Trigonal CsLiHg4Bi2 from first principles

CsLiHg4Bi2 was derived from CsNa5Bi2 (P3m1) by replacing 20% of the Na by Li in an ordered pattern, then replacing Na by Hg.

How was it computed?
VASP relaxed the cell in r2SCAN, with PBE PAW potentials (Li_sv, Cs_sv, Hg, Bi_d), a 520 eV cutoff, Gaussian smearing of 0.1 eV. A copy was also relaxed with PBEsol (GPAW) and the machine-learned potential MACE-MPA-0.

Computing times, on virtual CPUs of a shared AMD EPYC server
Method | k-points | One run
r2SCAN (VASP) | 8×8×3 | not given
PBEsol (GPAW) | 8×8×3 | 2.8 min on 2 CPUs
revTPSS (VASP) | 8×8×3 | not given
HSE06 (VASP) | 4×4×2 | not given
HSEsol (VASP) | 4×4×2 | not given
MACE-MPA-0 | n/a | under 1 s on 1 CPU
One run is the wall time to compute the 8-atom cell from scratch, at fixed geometry with those k-points, plus any analysis of its bands, orbitals and charges, which differs between methods.

An atom moved by 1.1 Å as the cell relaxed, so its bonds may not be those that it was built with. A machine-learned potential finds that this structure, once disturbed, distorts and gains at least 8 meV per atom. The density of states is a broadened average over interpolated bands, and can be 20% or more from the value at the Fermi level itself.

What does the calculation predict?
Property | r2SCAN | PBEsol | MACE-MPA-0
Formation energy (eV/atom) | −0.202 | −0.188 | −0.179
Volume per atom (Å³) | 32.72 | 30.99 | 33.88
Bulk modulus (GPa) | n/a | n/a | 11
Density of states at E_F (states/eV per atom) | 0.24 | 0.35 | n/a

It has no band gap in r2SCAN, and the states at the Fermi level are mainly Bi p and Hg s.

What is known of its stability?
At 0 K, MACE-MPA-0 finds a vibration that is very soft or unstable.

Where are the atoms?
The crystal is trigonal (P3m1). Its primitive cell in fractional coordinates:
a, b, c = 5.008, 5.008, 12.049 Å; α, β, γ = 90°, 90°, 120°
Li 0 0 0.3262
Hg 0.3333 0.6667 0.4878
Hg 0.3333 0.6667 0.7717
Hg 0.6667 0.3333 0.2449
Hg 0.6667 0.3333 0.7043
Cs 0 0 0.9572
Bi 0 0 0.5629
Bi 0.3333 0.6667 0.1979